Relaxed structures: Ca2MgZn4Al3

In Ca2MgZn4Al3, one Al atom in 9 (5-fold site) was replaced by Si, Ni or Ge. All runs used one cell of 30 atoms, in which the atoms and the lattice relaxed.

Ca2MgZn4Al3 (C222), relaxed in PBEsol:
{"group": "C222", "cell": {"a": 5.936, "b": 5.955, "c": 11.128}, "sites": [["Al", "2b", 0, 0.5, 0], ["Al", "4k", 0.25, 0.25, 0.3686], ["Ca", "4k", 0.25, 0.25, 0.7402], ["Mg", "2a", 0, 0, 0], ["Zn", "2c", 0, 0.5, 0.5], ["Zn", "2d", 0, 0, 0.5], ["Zn", "4k", 0.25, 0.25, 0.1456]]}

Si substituting for Al (5-fold site) in Ca2MgZn4Al3 (C222), 1 in 9, relaxed in PBEsol:
30
Lattice="4.2018 4.2024 0 -4.1842 8.3872 0 0 0 11.0722" pbc="T T T"
Zn -2.094 4.198 1.605
Zn 2.104 4.199 1.619
Zn -2.085 8.385 1.605
Ca 0.003 2.098 2.854
Ca 0.009 6.299 2.888
Ca 0.014 10.487 2.888
Al -2.089 4.197 4.085
Al 2.104 4.199 4.103
Al -2.09 8.387 4.085
Zn -2.089 6.292 5.546
Zn 0.012 8.393 5.545
Zn 0.004 0.086 5.58
Zn 2.016 2.097 5.578
Zn 0.002 4.11 5.58
Zn 2.191 6.302 5.578
Al 0.017 6.284 6.964
Al 0.006 10.502 6.964
Si 0.003 2.098 7.064
Ca -2.072 4.175 8.169
Ca 2.104 4.199 8.16
Ca -2.106 8.409 8.169
Zn 0.003 2.098 9.448
Zn 0.016 6.284 9.438
Zn 0.007 10.502 9.438
Al -2.089 6.292 11.049
Mg 0.012 8.393 11.048
Al 2.096 2.102 11.059
Mg 0.01 4.198 11.065
Mg 4.198 4.201 11.065
Al 2.111 6.297 11.059

Ni substituting for Al (5-fold site) in Ca2MgZn4Al3 (C222), 1 in 9, relaxed in PBEsol:
30
Lattice="4.1886 4.2217 0 -4.1716 8.4262 0 0 0 11.0342" pbc="T T T"
Al 2.089 6.323 0.014
Al -2.066 10.541 0.014
Zn 2.097 4.219 1.644
Zn -2.079 8.434 1.601
Zn 2.102 8.43 1.601
Ca 0.003 2.108 2.851
Ca -0.006 6.333 2.885
Ca 0.029 10.531 2.885
Al -2.073 4.199 4.079
Al 2.097 4.219 4.139
Al -2.093 8.443 4.079
Zn -2.083 6.321 5.486
Zn 0.011 8.432 5.506
Zn 0.016 0.145 5.608
Zn 1.957 2.096 5.591
Zn -0.01 4.071 5.608
Zn 2.237 6.342 5.591
Al 0.017 6.309 6.909
Al 0.005 10.555 6.909
Ni 0.003 2.108 7.018
Ca -2.056 4.173 8.117
Ca 2.097 4.219 8.1
Ca -2.11 8.469 8.117
Zn 0.003 2.108 9.339
Zn 0.011 6.324 9.397
Zn 0.012 10.54 9.397
Mg 0.016 4.206 11.018
Mg 4.179 4.231 11.018
Al -2.083 6.321 11.025
Mg 0.011 8.432 11.002

Ge substituting for Al (5-fold site) in Ca2MgZn4Al3 (C222), 1 in 9, relaxed in PBEsol:
30
Lattice="4.2067 4.207 0 -4.1922 8.3996 0 0 0 11.0927" pbc="T T T"
Mg 0.004 4.21 0.003
Mg 0.015 12.598 0.003
Zn 2.106 4.205 1.611
Zn -2.084 8.395 1.609
Zn 2.103 8.414 1.609
Ca 0.002 2.101 2.863
Ca 0.008 6.307 2.884
Ca 0.011 10.501 2.884
Al -2.097 4.208 4.09
Al 2.106 4.205 4.089
Al -2.09 8.394 4.09
Zn -0.002 0.039 5.562
Zn 2.066 2.105 5.559
Zn 0.007 4.164 5.562
Zn -2.094 6.301 5.559
Zn 2.145 6.305 5.559
Zn 0.01 8.404 5.557
Al 0.005 6.304 6.994
Al 0.014 10.505 6.994
Ge 0.002 2.101 7.073
Ca -2.078 4.183 8.196
Ca 2.106 4.205 8.183
Ca -2.11 8.419 8.196
Zn 0.002 2.101 9.509
Zn 0.014 6.292 9.464
Zn 0.005 10.516 9.464
Al -2.094 6.301 11.071
Al 2.106 6.307 11.088
Mg 0.01 8.404 11.069
Al -2.087 10.502 11.088
